Relaxed structures: Zr3O

A uniaxial stress strained Zr3O along [11-20]. Positive strain is tensile. The atoms and the rest of the lattice relaxed, so that the only stress is the imposed one.

Zr3O (P6322), -0.5% uniaxial strain along [11-20], relaxed in PBEsol (VASP):
{"group": "C222_1", "cell": {"a": 5.559, "b": 9.699, "c": 5.164}, "sites": [["O", "4b", 0, 0.3338, 0.25], ["Zr", "4a", 0.162, 0.5, 0.5], ["Zr", "8c", 0.1706, 0.1698, 0.4986]]}

Zr3O (P6322), -0.5% uniaxial strain along [11-20], relaxed in PBE (CP2K):
{"group": "C222_1", "cell": {"a": 5.62, "b": 9.806, "c": 5.22}, "sites": [["O", "4b", 0, 0.3338, 0.25], ["Zr", "4a", 0.1621, 0.5, 0.5], ["Zr", "8c", 0.1707, 0.1698, 0.4986]]}

Zr3O (P6322), -1% uniaxial strain along [11-20], relaxed in PBEsol (VASP):
{"group": "C222_1", "cell": {"a": 5.531, "b": 9.721, "c": 5.171}, "sites": [["O", "4b", 0, 0.3344, 0.25], ["Zr", "4a", 0.1636, 0.5, 0.5], ["Zr", "8c", 0.1716, 0.1699, 0.4971]]}

Zr3O (P6322), -1% uniaxial strain along [11-20], relaxed in PBE (CP2K):
{"group": "C222_1", "cell": {"a": 5.592, "b": 9.831, "c": 5.226}, "sites": [["O", "4b", 0, 0.3344, 0.25], ["Zr", "4a", 0.1637, 0.5, 0.5], ["Zr", "8c", 0.1718, 0.1699, 0.497]]}

Zr3O (P6322), -1.5% uniaxial strain along [11-20], relaxed in PBEsol (VASP):
{"group": "C222_1", "cell": {"a": 5.503, "b": 9.744, "c": 5.177}, "sites": [["O", "4b", 0, 0.3349, 0.25], ["Zr", "4a", 0.1653, 0.5, 0.5], ["Zr", "8c", 0.1726, 0.17, 0.4956]]}

Zr3O (P6322), -1.5% uniaxial strain along [11-20], relaxed in PBE (CP2K):
{"group": "C222_1", "cell": {"a": 5.564, "b": 9.858, "c": 5.231}, "sites": [["O", "4b", 0, 0.3349, 0.25], ["Zr", "4a", 0.1655, 0.5, 0.5], ["Zr", "8c", 0.1732, 0.17, 0.4951]]}

Zr3O (P6322), -1.5% uniaxial strain along [11-20], other dimensions held, relaxed in PBEsol (VASP):
{"group": "C222_1", "cell": {"a": 5.503, "b": 9.677, "c": 5.158}, "sites": [["O", "4b", 0, 0.3344, 0.25], ["Zr", "4a", 0.1643, 0.5, 0.5], ["Zr", "8c", 0.1714, 0.1696, 0.497]]}

Zr3O (P6322), -1.5% uniaxial strain along [11-20], other dimensions held, relaxed in PBE (CP2K):
{"group": "C222_1", "cell": {"a": 5.564, "b": 9.783, "c": 5.214}, "sites": [["O", "4b", 0, 0.3344, 0.25], ["Zr", "4a", 0.1643, 0.5, 0.5], ["Zr", "8c", 0.1716, 0.1697, 0.4969]]}
